Cubic V2MnSi from first principles

V2MnSi was modelled from Mo2MnSi (Fm-3m; itself made from MnFe2Si by substitution) by replacing Mo by V.

PBEsol: plane-wave DFT (VASP), gave the structure
MACE-MPA-0: machine-learned potential, relaxed for itself

Computing times, on virtual CPUs of a shared server
Method | k-points | One run
PBEsol (VASP) | 10×10×10 | 3.9 min on 1 CPU
MACE-MPA-0 | n/a | under 1 s on 1 CPU
One run is the wall time to compute the 4-atom cell from scratch, at fixed geometry with those k-points, plus any analysis of its bands, orbitals and charges, which differs between methods.

A machine-learned potential finds that this structure, once disturbed, distorts and gains at least 105 meV per atom. The density of states is a broadened average over interpolated bands, and can be 20% or more from the value at the Fermi level itself. In a related crystal, the spin moment per atom still moved on a denser k-mesh. The formation energy's elemental references include antiferromagnetic fcc Mn. The Fermi velocity is from interpolated bands, which at times puts it 10 to 20% too low. The spins were started parallel, and another order may lie lower.

The crystal is cubic, Fm-3m (No. 225), with a = 5.777 Å. Its sites are Si 4b (0, 0, 1/2); Mn 4a (0, 0, 0); V 8c (1/4, 1/4, 1/4).

Formation energy (eV/atom): PBEsol gives −0.286, MACE-MPA-0 gives −0.276
Spin moment per atom (μB): PBEsol gives 0.02
Volume per atom (Å³): PBEsol gives 12.05, MACE-MPA-0 gives 11.98
Bulk modulus (GPa): MACE-MPA-0 gives 177
Density of states at E_F (states/eV per atom): PBEsol gives 1.36
Mean Fermi velocity (10⁵ m/s): PBEsol gives 2.4

It has no band gap in PBEsol, and the states at the Fermi level are mainly V d and Mn d.

At 0 K, MACE-MPA-0 finds it unstable, with imaginary vibration at the zone centre (down to 131i cm⁻¹).